Relaxed structures: Ni2GeO4

The amount of Se in Ni2GeO4 was varied, by putting it in place of one Ni atom in cells of 28 and 14 atoms. In each cell the atoms and the lattice relaxed.

Se substituting for Ni in Ni2GeO4 (Fd-3m), 12.5% Se, spin-polarized, relaxed in r2SCAN:
{"group": "P2/m", "cell": {"a": 5.799, "b": 5.799, "c": 8.69, "beta": 93.14}, "sites": [["Ge", "2m", 0.2594, 0, 0.1086], ["Ge", "2n", 0.2616, 0.5, 0.3581], ["Ni", "1b", 0, 0.5, 0], ["Ni", "1e", 0.5, 0.5, 0], ["Ni", "1g", 0.5, 0, 0.5], ["Ni", "4o", 0.2394, 0.2429, 0.7609], ["O", "2m", 0.0001, 0, 0.8041], ["O", "2m", 0.495, 0, 0.7526], ["O", "2n", 0.0014, 0.5, 0.2403], ["O", "2n", 0.4882, 0.5, 0.751], ["O", "4o", 0.2553, 0.255, 0.4852], ["O", "4o", 0.2609, 0.2581, 0.9961], ["Se", "1c", 0, 0, 0.5]]}

Se substituting for Ni in Ni2GeO4 (Fd-3m), 12.5% Se, spin-polarized, relaxed in PBEsol:
{"group": "P2/m", "cell": {"a": 5.791, "b": 5.799, "c": 8.602, "beta": 93.23}, "sites": [["Ge", "2m", 0.2603, 0, 0.1087], ["Ge", "2n", 0.2625, 0.5, 0.3583], ["Ni", "1b", 0, 0.5, 0], ["Ni", "1e", 0.5, 0.5, 0], ["Ni", "1g", 0.5, 0, 0.5], ["Ni", "4o", 0.2391, 0.2434, 0.7588], ["O", "2m", 0.0003, 0, 0.7991], ["O", "2m", 0.4912, 0, 0.7503], ["O", "2n", 0.002, 0.5, 0.7607], ["O", "2n", 0.4847, 0.5, 0.7529], ["O", "4o", 0.2551, 0.2529, 0.4884], ["O", "4o", 0.2598, 0.2611, 0.9946], ["Se", "1c", 0, 0, 0.5]]}

Se substituting for Ni in Ni2GeO4 (Fd-3m), 12.5% Se, spin-polarized, relaxed in r2SCAN+rVV10:
{"group": "P2/m", "cell": {"a": 5.791, "b": 5.791, "c": 8.623, "beta": 93.08}, "sites": [["Ge", "2m", 0.2588, 0, 0.1082], ["Ge", "2n", 0.2613, 0.5, 0.3591], ["Ni", "1b", 0, 0.5, 0], ["Ni", "1e", 0.5, 0.5, 0], ["Ni", "1g", 0.5, 0, 0.5], ["Ni", "4o", 0.2401, 0.2433, 0.7594], ["O", "2m", 0.0019, 0, 0.805], ["O", "2m", 0.4961, 0, 0.7515], ["O", "2n", 0.001, 0.5, 0.2412], ["O", "2n", 0.4885, 0.5, 0.7505], ["O", "4o", 0.2553, 0.2553, 0.4876], ["O", "4o", 0.261, 0.2588, 0.9959], ["Se", "1c", 0, 0, 0.5]]}

Se substituting for Ni in Ni2GeO4 (Fd-3m), 12.5% Se, spin-polarized, relaxed in HSE06:
{"group": "P2/m", "cell": {"a": 5.788, "b": 5.786, "c": 8.775, "beta": 93.16}, "sites": [["Ge", "2m", 0.2404, 0, 0.3907], ["Ge", "2n", 0.2392, 0.5, 0.1427], ["Ni", "1a", 0, 0, 0], ["Ni", "1f", 0, 0.5, 0.5], ["Ni", "1h", 0.5, 0.5, 0.5], ["Ni", "4o", 0.2608, 0.2425, 0.7368], ["O", "2m", 0.005, 0, 0.7458], ["O", "2m", 0.498, 0, 0.3027], ["O", "2n", 0.0107, 0.5, 0.7498], ["O", "2n", 0.4979, 0.5, 0.2602], ["O", "4o", 0.2394, 0.2563, 0.5031], ["O", "4o", 0.2471, 0.2539, 0.0189], ["Se", "1d", 0.5, 0, 0]]}

Se substituting for Ni in Ni2GeO4 (Fd-3m), 12.5% Se, spin-polarized, relaxed in CAM-B3LYP:
{"group": "P2/m", "cell": {"a": 5.782, "b": 5.778, "c": 8.838, "beta": 92.97}, "sites": [["Ge", "2m", 0.241, 0, 0.3902], ["Ge", "2n", 0.2393, 0.5, 0.1431], ["Ni", "1a", 0, 0, 0], ["Ni", "1f", 0, 0.5, 0.5], ["Ni", "1h", 0.5, 0.5, 0.5], ["Ni", "4o", 0.2601, 0.2429, 0.7343], ["O", "2m", 0.0048, 0, 0.7439], ["O", "2m", 0.499, 0, 0.3034], ["O", "2n", 0.0101, 0.5, 0.7492], ["O", "2n", 0.4971, 0.5, 0.2604], ["O", "4o", 0.2396, 0.2556, 0.5023], ["O", "4o", 0.2465, 0.2537, 0.0215], ["Se", "1d", 0.5, 0, 0]]}

Se substituting for Ni in Ni2GeO4 (Fd-3m), 25% Se, spin-polarized, relaxed in r2SCAN (doubtful: the cell's symmetry or starting geometry may have kept it from a lower structure):
{"group": "C2/m", "cell": {"a": 12.297, "b": 5.439, "c": 5.484, "beta": 110.72}, "sites": [["Ge", "4i", 0.1356, 0, 0.4033], ["Ni", "2d", 0, 0.5, 0.5], ["Ni", "4e", 0.25, 0.25, 0], ["O", "4i", 0.2083, 0, 0.7412], ["O", "4i", 0.2278, 0, 0.2198], ["O", "8j", 0.0437, 0.2591, 0.3096], ["Se", "2b", 0, 0.5, 0]]}

Se substituting for Ni in Ni2GeO4 (Fd-3m), 25% Se, spin-polarized, relaxed in PBEsol:
{"group": "C2/m", "cell": {"a": 12.458, "b": 5.395, "c": 5.414, "beta": 109.03}, "sites": [["Ge", "4i", 0.138, 0, 0.4075], ["Ni", "2d", 0, 0.5, 0.5], ["Ni", "4e", 0.25, 0.25, 0], ["O", "4i", 0.2053, 0, 0.7504], ["O", "4i", 0.2339, 0, 0.2237], ["O", "8j", 0.0477, 0.2624, 0.313], ["Se", "2b", 0, 0.5, 0]]}

Se substituting for Ni in Ni2GeO4 (Fd-3m), 25% Se, spin-polarized, relaxed in r2SCAN+rVV10 (doubtful):
{"group": "C2/m", "cell": {"a": 11.576, "b": 5.521, "c": 5.647, "beta": 113.01}, "sites": [["Ge", "4i", 0.1303, 0, 0.3971], ["Ni", "2d", 0, 0.5, 0.5], ["Ni", "4e", 0.25, 0.25, 0], ["O", "4i", 0.2042, 0, 0.7284], ["O", "4i", 0.2231, 0, 0.2183], ["O", "8j", 0.0306, 0.2603, 0.2959], ["Se", "2b", 0, 0.5, 0]]}
